Relaxed structures: Sn4Ge4SSe7

One point defect at a time was put into Sn4Ge4SSe7: Se vacancy (site 4 of 5); Sn vacancy (site 1 of 3); Sn vacancy (site 2 of 3). The perfect cell has 32 atoms. Its lattice was held, and the atoms relaxed.

A neutral Se vacancy (site 4 of 5) in Sn4Ge4SSe7 (Pm), 32-atom cell, relaxed in r2SCAN+rVV10:
31
Lattice="-9.1096 0 0.013 -4.5548 -7.8749 0.0065 4.5387 0 11.2008" pbc="T T T"
Ge -8.554 -3.925 1.405
Ge -3.999 -3.95 1.398
Ge -4.035 0 1.446
Ge 0.561 0 1.43
Se -11.43 -5.903 1.678
Se -6.904 -5.922 1.659
Se -6.875 -1.972 1.671
Se -2.349 -1.953 1.653
Se -9.149 -3.939 3.89
Se -4.595 -3.936 3.883
Se -4.625 0 3.918
Se -0.006 0 3.915
Ge -6.239 -5.911 4.144
Ge -1.684 -1.964 4.138
Ge -1.732 -5.904 4.168
Ge -6.286 -1.971 4.174
Sn -2.668 -3.958 6.948
Sn -2.734 0 6.858
Sn -7.223 -3.917 6.954
Se -9.154 -5.876 7.231
Se -4.599 -1.998 7.225
Se -4.51 -5.943 7.278
Se 0.045 -1.932 7.272
Sn 2.05 0 7.267
S -2.297 -3.997 9.543
S -6.852 -3.878 9.549
Se -2.366 0 9.573
Sn -0.756 -6.135 9.848
Sn -0.544 -2.068 9.944
Sn -5.311 -1.74 9.854
Sn -5.098 -5.807 9.951

A neutral Se vacancy (site 4 of 5) in Sn4Ge4SSe7 (Pm), 32-atom cell, relaxed in rVV10:
31
Lattice="-9.109 0 0.0165 -4.5545 -8.1264 0.0082 4.5345 0 11.4934" pbc="T T T"
Ge -8.524 -4.054 1.468
Ge -3.97 -4.072 1.459
Ge -3.988 0 1.487
Ge 0.573 0 1.492
Se -11.373 -6.095 1.692
Se -6.819 -6.11 1.681
Se -6.818 -2.031 1.683
Se -2.264 -2.016 1.673
Se -9.074 -4.068 4.024
Se -4.519 -4.059 4.016
Se -4.556 0 4.023
Se 0.078 0 4.054
Ge -6.2 -6.096 4.243
Ge -1.645 -2.03 4.235
Ge -10.814 -6.1 4.266
Ge -6.26 -2.026 4.258
Sn -2.736 0 7.064
Sn -2.704 -4.083 7.159
Sn -7.259 -4.043 7.167
Se -9.229 -6.076 7.394
Se -4.675 -2.05 7.386
Se -0.052 -1.998 7.442
Se -4.607 -6.128 7.451
Sn 1.992 0 7.495
S -2.386 -4.141 9.816
S -6.94 -3.986 9.824
Se -2.456 0 9.848
Sn -0.776 -6.321 10.092
Sn -5.331 -1.805 10.1
Sn -5.149 -5.974 10.201
Sn -0.594 -2.152 10.193

A neutral Sn vacancy (site 1 of 3) in Sn4Ge4SSe7 (Pm), 32-atom cell, relaxed in r2SCAN+rVV10:
31
Lattice="-9.1096 0 0.013 -4.5548 -7.8749 0.0065 4.5387 0 11.2008" pbc="T T T"
Ge -13.039 -7.841 1.431
Ge -8.57 -7.844 1.419
Ge -3.978 -3.896 1.398
Ge -8.532 -3.877 1.461
Se -11.397 -5.859 1.678
Se -6.888 -5.871 1.673
Se -6.826 -1.95 1.657
Se -2.314 -1.921 1.673
Se -4.585 -7.856 3.902
Se -9.141 -7.841 3.91
Se -9.146 -3.889 3.932
Se -4.572 -3.919 3.881
Ge -6.251 -5.87 4.145
Ge -6.247 -1.95 4.126
Ge -10.814 -5.88 4.153
Ge -1.717 -1.924 4.151
Sn 1.691 -0.134 6.872
Se -4.664 -5.944 7.02
Sn -7.381 -3.866 6.973
Sn -2.637 -3.962 7.107
Se -4.535 -1.973 7.129
Sn -7.219 -7.854 7.166
Se -9.193 -5.893 7.198
Se -0.142 -2.019 7.504
S -2.712 -4.234 9.628
S -6.684 -3.947 9.562
Se 2.223 -0.072 9.6
Sn -5.001 -5.884 9.713
Sn -4.938 -2.004 9.838
Se -2.422 -0.001 9.785
Sn -0.593 -5.862 9.945

A neutral Sn vacancy (site 1 of 3) in Sn4Ge4SSe7 (Pm), 32-atom cell, relaxed in rVV10:
31
Lattice="-9.109 0 0.0165 -4.5545 -8.1264 0.0082 4.5345 0 11.4934" pbc="T T T"
Ge -3.847 -4.033 1.437
Ge -12.902 -8.119 1.486
Ge -8.398 -4.022 1.516
Ge -3.894 -0.012 1.471
Se -6.636 -2.026 1.616
Se -11.213 -6.07 1.651
Se -6.727 -6.089 1.658
Se -2.13 -2.014 1.672
Se -4.398 -4.062 4.009
Se -8.965 -8.116 4.065
Se -4.41 -8.124 4.051
Se -8.959 -4.038 4.084
Ge -10.679 -6.087 4.221
Ge -6.123 -6.078 4.213
Ge -6.134 -2.032 4.173
Ge -1.578 -2.014 4.25
Sn 1.576 -0.092 7.115
Se -4.835 -6.106 7.208
Sn -7.506 -3.97 7.215
Se -9.385 -6.056 7.334
Se -4.755 -2.03 7.281
Sn -7.384 -8.105 7.351
Sn -2.782 -4.054 7.359
Se -0.322 -2.046 7.669
S -2.849 -4.289 9.935
S -6.913 -4.066 9.867
Se 2.037 -0.029 9.914
Sn -5.164 -6.058 10.009
Se -2.633 -0.009 10.043
Sn -5.114 -2.063 10.085
Sn -0.697 -6.016 10.175

A neutral Sn vacancy (site 2 of 3) in Sn4Ge4SSe7 (Pm), 32-atom cell, relaxed in r2SCAN+rVV10:
31
Lattice="-9.1096 0 0.013 -4.5548 -7.8749 0.0065 4.5387 0 11.2008" pbc="T T T"
Ge -3.995 -7.848 1.421
Ge -8.523 -3.937 1.369
Ge -4.004 -3.937 1.435
Ge -3.995 -0.027 1.421
Se -6.867 -5.917 1.615
Se -6.867 -1.958 1.615
Se -11.434 -5.907 1.69
Se -2.325 -1.968 1.677
Se -9.068 -3.937 3.844
Se -4.588 -7.872 3.898
Se -4.609 -3.937 3.906
Se -4.588 -0.003 3.898
Ge -6.271 -5.916 4.08
Ge -6.271 -1.959 4.08
Ge -10.779 -5.874 4.175
Ge -1.67 -2.001 4.162
Sn -7.051 -7.732 6.91
Sn 2.059 -0.143 6.897
Se -5.094 -5.753 7.15
Se -5.094 -2.122 7.15
Se 0.148 -2.098 7.147
Se -8.962 -5.777 7.16
Sn -7.066 -3.937 7.519
S -2.44 -3.937 9.422
Se -2.406 -7.813 9.614
Se -2.406 -0.062 9.614
Sn -0.693 -5.723 9.935
S -6.807 -3.937 9.949
Sn -0.693 -2.151 9.935
Sn -5.009 -5.925 9.95
Sn -5.009 -1.949 9.95

A neutral Sn vacancy (site 2 of 3) in Sn4Ge4SSe7 (Pm), 32-atom cell, relaxed in rVV10:
31
Lattice="-9.109 0 0.0165 -4.5545 -8.1264 0.0082 4.5345 0 11.4934" pbc="T T T"
Ge -13.045 -8.094 1.52
Ge -8.487 -4.063 1.472
Ge -3.935 -4.063 1.522
Ge -3.936 -0.033 1.503
Se -6.775 -6.101 1.635
Se -6.775 -2.026 1.635
Se -11.318 -6.094 1.716
Se -2.209 -2.033 1.7
Se -8.954 -4.063 4.031
Se -4.473 -8.119 4.054
Se -4.466 -4.063 4.062
Se -4.473 -0.007 4.054
Ge -6.19 -6.086 4.188
Ge -6.19 -2.041 4.188
Ge -10.709 -6.068 4.29
Ge -1.6 -2.059 4.274
Sn -7.179 -8.018 7.137
Sn 1.93 -0.108 7.12
Se -9.118 -5.97 7.312
Se -5.166 -5.957 7.279
Se -5.166 -2.169 7.279
Se -0.009 -2.157 7.296
Sn -7.175 -4.063 7.675
S -2.592 -4.063 9.674
Se -2.508 -8.078 9.898
Se -2.508 -0.048 9.898
Sn -5.029 -6.078 10.152
Sn -0.779 -5.904 10.16
S -6.898 -4.063 10.157
Sn -0.779 -2.222 10.16
Sn -5.029 -2.048 10.152
